Computed properties of Au4Sn2BiSb (I-4m2)

This crystal was built from Au4Sn2BiSb (Fmmm) by rearranging the Sn and Sb atoms into a pattern of space group I-4m2.

How was it computed?
We optimised the atoms and lattice with plane-wave PBEsol in GPAW, keeping the symmetry. We then ran the hybrid HSE06 (VASP) on the result. For comparison we relaxed it with the machine-learned potential SevenNet-0 and r2SCAN (VASP).

Computing times, on virtual CPUs of a shared Intel Xeon server
Method | k-points | One run
PBEsol (GPAW) | 8×8×8 | 2.3 min on 6 CPUs
r2SCAN (VASP) | 8×8×8 | not given
rMS-RPBEl (VASP) | 8×8×8 | not given
HSE06 (VASP) | 6×6×6 | not given
HSE12s (VASP) | 6×6×6 | not given
SevenNet-0 | n/a | under 1 s on 1 CPU
One run is the wall time to compute the 8-atom cell from scratch, at fixed geometry with those k-points, plus any analysis of its bands, orbitals and charges, which differs between methods. HSE06 (VASP) takes its exact exchange from every second k-point along each axis.

HSE06 tends to make a metal's bands too wide and its moments too large, so a GGA is often nearer to measurement. The density of states is a broadened average over interpolated bands, and can be 20% or more from the value at the Fermi level itself.

What does the calculation predict?
Property | PBEsol | HSE06 | SevenNet-0 | r2SCAN
Formation energy (eV/atom) | −0.098 | n/a | −0.048 | n/a
Volume per atom (Å³) | 23.18 | n/a | 25.01 | 23.74
Density of states at E_F (states/eV per atom) | 0.41 | 0.34 | n/a | 0.40

It has no band gap in PBEsol. It has none in HSE06 or HSE12s either.

What is known of its stability?
At 0 K, SevenNet-0 finds a vibration that is very soft or unstable.

Where are the atoms?
The crystal is tetragonal (I-4m2). Its primitive cell in extended XYZ format, in Å:
8
Lattice="0.0001 4.0386 5.6851 4.0386 -0.0001 5.6851 4.0387 4.0385 0" pbc="T T T"
Sn 2.019 2.019 2.843
Sn 4.039 4.038 5.685
Sb 6.058 6.058 8.528
Au 2.019 2.019 0.028
Au 2.019 2.019 5.657
Au 4.039 4.038 2.922
Au 4.039 4.038 8.448
Bi 0 0 0